Computed properties of KSn2SiP3 (Pmc21)

KSn2SiP3 was built from KSn3P3 (Pnma; itself made from KSn3As3 by substitution) by replacing 33.3% of the Sn by Si in an ordered pattern.

How was it computed?
The geometry is from PBE (VASP, 450 eV cutoff) under symmetry constraints. Single-point runs followed with the hybrid PBE0@PBE (GPAW). Values from the machine-learned potential PET-OMAD-S follow a separate relaxation.

Computing times, on virtual CPUs of a shared server
Method | k-points | One run
PBE (VASP) | 2×5×1 | not given
r2SCAN (VASP) | 2×5×1 | not given
PBE0@PBE (GPAW) | 1×3×1 | 1.7 min on 8 CPUs
PET-OMAD-S | n/a | under 1 s on 1 CPU
One run is the wall time to compute the 28-atom cell from scratch, at fixed geometry with those k-points, plus any analysis of its bands, orbitals and charges, which differs between methods.

The formation energy's elemental references include orthorhombic P.

What does the calculation predict?
Property | PBE | PBE0@PBE | PET-OMAD-S
Band gap (eV) | 1.09 | 2.32 | n/a
Formation energy (eV/atom) | −0.197 | n/a | −0.191
Volume per atom (Å³) | 27.34 | n/a | 25.52
Bulk modulus (GPa) | n/a | n/a | 21

In PBE the gap is nearly direct.

What is known of its stability?
At 0 K, PET-OMAD-S finds no imaginary vibration in a supercell of 56 atoms. Its PBE energy of mixing from KSn3P3 and KSi3P3 in the Pnma structure is +38 meV/atom.

Where are the atoms?
data_KSn2SiP3
_symmetry_space_group_name_H-M 'Pmc21'
_symmetry_Int_Tables_number 26
_cell_length_a 3.848
_cell_length_b 19.768
_cell_length_c 10.064
_cell_angle_alpha 90
_cell_angle_beta 90
_cell_angle_gamma 90
loop_
_atom_site_label
_atom_site_fract_x
_atom_site_fract_y
_atom_site_fract_z
P1 0.5 0.1211 0.0306
P2 0 0.6113 0.498
P3 0.5 0.3304 0.2883
P4 0 0.1672 0.6598
P5 0.5 0.5205 0.1895
P6 0 0.0256 0.3087
K1 0.5 0.6964 0.2572
K2 0 0.1935 0.272
Si1 0.5 0.4097 0.1289
Sn1 0 0.0983 0.8724
Sn2 0.5 0.0031 0.1441
Sn3 0 0.5018 0.3561
Si2 0.5 0.1247 0.5416
Sn4 0 0.3642 0.453